Relaxed structures: Cu2CdSiS4

In Cu2CdSiS4, a fraction x of the Si atoms was replaced by Ge. Every composition used one cell of 16 atoms with 2 of these sites, and the atoms and the lattice relaxed.

Cu2CdSiS4 (Pmn21), relaxed in SOGGA11 (VASP):
{"group": "Pmn2_1", "cell": {"a": 7.618, "b": 6.524, "c": 6.264}, "sites": [["Cd", "2a", 0, 0.633, 0.5184], ["Cu", "4b", 0.24, 0.81, 0.9916], ["S", "2a", 0, 0.2729, 0.6691], ["S", "2a", 0, 0.6247, 0.1036], ["S", "4b", 0.2254, 0.1509, 0.1276], ["Si", "2a", 0, 0.3093, 0.0092]]}

Cu2CdSiS4 (Pmn21), relaxed in r2SCAN+D3(BJ)-ATM (our DFT code):
{"group": "Pmn2_1", "cell": {"a": 7.58, "b": 6.409, "c": 6.217}, "sites": [["Cd", "2a", 0, 0.6536, 0.5029], ["Cu", "4b", 0.2483, 0.8245, 0.9999], ["S", "2a", 0, 0.2911, 0.6636], ["S", "2a", 0, 0.6417, 0.0959], ["S", "4b", 0.2241, 0.1591, 0.135], ["Si", "2a", 0, 0.3191, 0.0066]]}

Cu4Cd2SiGeS8 (Pm), relaxed in PBEsol (our DFT code):
{"group": "Pm", "cell": {"a": 6.218, "b": 7.588, "c": 6.441, "beta": 90.09}, "sites": [["Cd", "1a", 0.5032, 0, 0.3434], ["Cd", "1b", 0.0025, 0.5, 0.6515], ["Cu", "2c", 0.0016, 0.2511, 0.1742], ["Cu", "2c", 0.5003, 0.2539, 0.8281], ["Ge", "1a", 0.0054, 0, 0.6781], ["S", "1a", 0.0979, 0, 0.34], ["S", "1a", 0.6442, 0, 0.7092], ["S", "1b", 0.1623, 0.5, 0.2936], ["S", "1b", 0.5978, 0.5, 0.6447], ["S", "2c", 0.1389, 0.2345, 0.848], ["S", "2c", 0.6372, 0.2757, 0.1589], ["Si", "1b", 0.5079, 0.5, 0.3212]]}

Cu4Cd2SiGeS8 (Pm), relaxed in r2SCAN (our DFT code):
{"group": "Pm", "cell": {"a": 6.265, "b": 7.655, "c": 6.489, "beta": 90.08}, "sites": [["Cd", "1a", 0.5037, 0, 0.3422], ["Cd", "1b", 0.003, 0.5, 0.6526], ["Cu", "2c", 0.0017, 0.2509, 0.1746], ["Cu", "2c", 0.4999, 0.2534, 0.8272], ["Ge", "1a", 0.0051, 0, 0.6791], ["S", "1a", 0.0973, 0, 0.3447], ["S", "1a", 0.6479, 0, 0.7082], ["S", "1b", 0.1656, 0.5, 0.2948], ["S", "1b", 0.5976, 0.5, 0.6405], ["S", "2c", 0.1375, 0.2322, 0.8461], ["S", "2c", 0.6357, 0.2778, 0.1608], ["Si", "1b", 0.5076, 0.5, 0.3205]]}

Cu4Cd2SiGeS8 (Pm), relaxed in r2SCAN+D3(BJ)-ATM (our DFT code):
{"group": "Pm", "cell": {"a": 6.243, "b": 7.624, "c": 6.457, "beta": 90.09}, "sites": [["Cd", "1a", 0.5036, 0, 0.3419], ["Cd", "1b", 0.0025, 0.5, 0.6525], ["Cu", "2c", 0.0014, 0.251, 0.1749], ["Cu", "2c", 0.5, 0.2535, 0.8272], ["Ge", "1a", 0.0052, 0, 0.6792], ["S", "1a", 0.0974, 0, 0.3442], ["S", "1a", 0.6478, 0, 0.7084], ["S", "1b", 0.1654, 0.5, 0.2943], ["S", "1b", 0.5974, 0.5, 0.6413], ["S", "2c", 0.1378, 0.2324, 0.8462], ["S", "2c", 0.6361, 0.2775, 0.1605], ["Si", "1b", 0.5077, 0.5, 0.3205]]}
